Relaxed structures: TaNb3

In TaNb3, one Ta atom in 8 was replaced by V or Zr. All runs used one cell of 32 atoms, in which the atoms and the lattice relaxed.

V substituting for Ta in TaNb3 (Fm-3m), 1 in 8, relaxed in PBE (GPAW):
{"group": "Fm-3m", "cell": {"a": 13.208}, "sites": [["Nb", "8c", 0.25, 0.25, 0.25], ["Nb", "24e", 0, 0, 0.2503], ["Nb", "32f", 0.1229, 0.1229, 0.3771], ["Nb", "32f", 0.1257, 0.1257, 0.1257], ["Ta", "4a", 0, 0, 0], ["Ta", "24d", 0, 0.25, 0.25], ["V", "4b", 0, 0, 0.5]]}

Zr substituting for Ta in TaNb3 (Fm-3m), 1 in 8, relaxed in PBE (GPAW):
{"group": "Fm-3m", "cell": {"a": 13.269}, "sites": [["Nb", "8c", 0.25, 0.25, 0.25], ["Nb", "24e", 0, 0, 0.2489], ["Nb", "32f", 0.1246, 0.1246, 0.1246], ["Nb", "32f", 0.1269, 0.1269, 0.3731], ["Ta", "4a", 0, 0, 0], ["Ta", "24d", 0, 0.25, 0.25], ["Zr", "4b", 0, 0, 0.5]]}
